Tetragonal Ni4Ti4Ge7 from first principles

The starting structure is Materials Project mp-1193680.

VASP relaxed the atoms and the lattice in PBE, with PBE PAW potentials (Ti_pv, Ni_pv, Ge_d), a 520 eV cutoff, Gaussian smearing of 0.1 eV and 5×5×5 k-points along the computed cell's own vectors. The spins are collinear and spin–orbit coupling is left out, so no moment has an orbital part. An atom's moment is the part within a sphere round it, so the atoms' moments needn't add up to the cell's.

Computing times, on virtual CPUs of a shared Intel Xeon server
Method | k-points | Work | Runs | Total CPU time
PBE (VASP) | 5×5×5 | 1 cell of 30 atoms, relaxed | 4 | 8.9 h
A total includes any relaxation, mostly from another method's geometry, and further runs for band edges, spin states, other properties or references, whose cells and meshes can differ.

The PBE formation energy is against the pure elements, each relaxed by the same method, and has no fitted corrections. In a test on known compounds, such values lay typically 0.05 eV per atom from measured enthalpies, and over 0.18 in one case of ten. It doesn't show whether the crystal is stable against other compounds.

The crystal is tetragonal (I4/mmm). Its 30-atom cell in POSCAR format:
Ni4Ti4Ge7
1.0
0 0 -5.1108
6.4757 -6.4757 -2.5554
-6.4757 -6.4757 2.5554
Ti Ni Ge
8 8 14
Direct
0.8656 0 0.7312
0.1344 0 0.2688
0.8656 0.2688 0
0.1344 0.7312 0
0.689 0.811 0.189
0.311 0.189 0.811
0.5 0.811 0.811
0.5 0.189 0.189
0.1003 0.5 0.2007
0.3997 0.5 0.7993
0.1003 0.7993 0.5
0.3997 0.2007 0.5
0.6003 0.7993 0.5
0.8997 0.2007 0.5
0.6003 0.5 0.2007
0.8997 0.5 0.7993
0.904 0.596 0.404
0.096 0.404 0.596
0.5 0.596 0.596
0.5 0.404 0.404
0.2487 0 0
0.7513 0 0
0.7008 0 0.4017
0.2992 0 0.5983
0.7008 0.5983 0
0.2992 0.4017 0
0.7199 0.2801 0.7199
0.2801 0.7199 0.2801
0 0.2801 0.2801
0 0.7199 0.7199

Spin moments in μB, in the same order of atoms:
PBE: 0.00 0.00 0.00 0.00 0.00 0.00 0.00 0.00 0.00 0.00 0.00 0.00 0.00 0.00 0.00 0.00 0.00 0.00 0.00 0.00 0.00 0.00 0.00 0.00 0.00 0.00 0.00 0.00 0.00 0.00

Property | Method and value
Net spin moment of the 30-atom cell | PBE gives 0.00 μB
Formation energy | PBE gives −0.511 eV/atom
Volume | PBE gives 14.29 Å³ per atom

In PBE the state given has no atom with a moment of 0.1 μB or more, and no gap or one of under 0.1 eV. Its spins started with sizes of 1.5 μB on Ni. The crystal was first relaxed from a start with parallel spins, and two other patterns of signs were then tried at that geometry. Both ended with much the same moments as the first. An order that wasn't tried may lie lower. The relaxation kept the symmetry of the atoms and their starting spins. Any distortions of under 0.02 Å were then averaged out.